Relaxed structures: Hf3ZrO8

A uniaxial stress strained Hf3ZrO8 along [001]. Positive strain is tensile. The atoms and the rest of the lattice relaxed, so that the only stress is the imposed one.

Hf3ZrO8 (I-42m), +1% uniaxial strain along [001], relaxed in PBEsol (GPAW):
{"group": "I-42m", "cell": {"a": 5.046, "c": 10.394}, "sites": [["Hf", "2b", 0, 0, 0.5], ["Hf", "4d", 0, 0.5, 0.25], ["O", "8i", 0.2454, 0.2454, 0.3508], ["O", "8i", 0.2481, 0.2481, 0.101], ["Zr", "2a", 0, 0, 0]]}

Hf3ZrO8 (I-42m), +2% uniaxial strain along [001], relaxed in PBEsol (GPAW):
{"group": "I-42m", "cell": {"a": 5.041, "c": 10.497}, "sites": [["Hf", "2b", 0, 0, 0.5], ["Hf", "4d", 0, 0.5, 0.25], ["O", "8i", 0.2455, 0.2455, 0.3494], ["O", "8i", 0.2482, 0.2482, 0.0995], ["Zr", "2a", 0, 0, 0]]}

Hf3ZrO8 (I-42m), +3% uniaxial strain along [001], relaxed in PBEsol (GPAW):
{"group": "I-42m", "cell": {"a": 5.035, "c": 10.6}, "sites": [["Hf", "2b", 0, 0, 0.5], ["Hf", "4d", 0, 0.5, 0.25], ["O", "8i", 0.2455, 0.2455, 0.3479], ["O", "8i", 0.2483, 0.2483, 0.0981], ["Zr", "2a", 0, 0, 0]]}

Hf3ZrO8 (I-42m), +3% uniaxial strain along [001], other dimensions held, relaxed in PBEsol (GPAW):
{"group": "I-42m", "cell": {"a": 5.052, "c": 10.6}, "sites": [["Hf", "2b", 0, 0, 0.5], ["Hf", "4d", 0, 0.5, 0.25], ["O", "8i", 0.2454, 0.2454, 0.3475], ["O", "8i", 0.2483, 0.2483, 0.0977], ["Zr", "2a", 0, 0, 0]]}
